Crystal record: Hf2V2C3N (R-3m)

This crystal was modelled from Ti2Cr2C3N (R-3m; itself made from Ti4C3N by substitution) by replacing Cr by V, then replacing Ti by Hf.

How was it computed?
r2SCAN: meta-GGA DFT, gave the structure
HSE06: hybrid DFT, relaxed for itself
PBEsol: plane-wave DFT, relaxed for itself

Computing times, on virtual CPUs of a shared AMD EPYC server
Method | k-points | One run
r2SCAN | 13×13×13 | 1.8 min on 1 CPU
PBEsol | 13×13×13 | 82 s on 1 CPU
r2SCAN+SOC | 13×13×13 | 1.9 min on 2 CPUs
HISS | 11×11×11 | 31 s on 16 CPUs
HSE06 | 11×11×11 | 25 s on 16 CPUs
PBEsol+DMFT (w2dynamics) | 12×12×12 | not given
One run is the wall time to compute the 8-atom cell from scratch, at fixed geometry with those k-points, plus any analysis of its bands, orbitals and charges, which differs between methods. DMFT's k-points and times are for primitive cells, which can have fewer atoms, and one run covers its bands and all the iterations of its loop.

The formation energy's elemental references include diamond-cubic C. HSE06 tends to make a metal's bands too wide and its moments too large, so a GGA is often nearer to measurement. The density of states is a broadened average over interpolated bands, and can be 20% or more from the value at the Fermi level itself.

Where are the atoms?
The crystal is trigonal (R-3m). Its primitive cell in extended XYZ format, in Å:
8
Lattice="1.5701 2.7194 0 -1.5701 2.7194 0 0 -1.813 9.8604" pbc="T T T"
C 0 0 7.219
C 0 1.813 4.93
C 0 3.626 2.642
N 0 0 0
Hf 0 1.813 1.409
Hf 0 1.813 8.451
V 0 3.626 5.996
V 0 0 3.864

What does the calculation predict?
Property | Method and value
Formation energy (eV/atom) | r2SCAN gives −1.016, HSE06 gives −0.946, PBEsol gives −0.942
Volume per atom (Å³) | r2SCAN gives 10.53, HSE06 gives 10.39, PBEsol gives 10.30
Bulk modulus (GPa) | r2SCAN gives 272, HSE06 gives 287, PBEsol gives 280
Density of states at E_F (states/eV per atom) | r2SCAN gives 0.31, HSE06 gives 0.17, PBEsol gives 0.37
Shear modulus (GPa) | r2SCAN gives 188, HSE06 gives 206, PBEsol gives 180
Debye temperature from elasticity (K) | r2SCAN gives 651, HSE06 gives 679, PBEsol gives 635

It has no band gap in r2SCAN, and the states at the Fermi level are mainly V d. It has none in HISS or HSE06 either. Dynamical mean-field theory (PBEsol+DMFT in w2dynamics; U = 5.8 eV and J = 0.64 eV on V d; a static U of 6 eV on N p) describes the paramagnet at 600 K. Such results depend on U and J, and some true Mott insulators stay metals. The paramagnet is a Fermi liquid. It has a mass enhancement of 1.2 and no large unscreened d moment.

What is known of its stability?
At 0 K, PBEsol finds no imaginary vibration at the zone centre.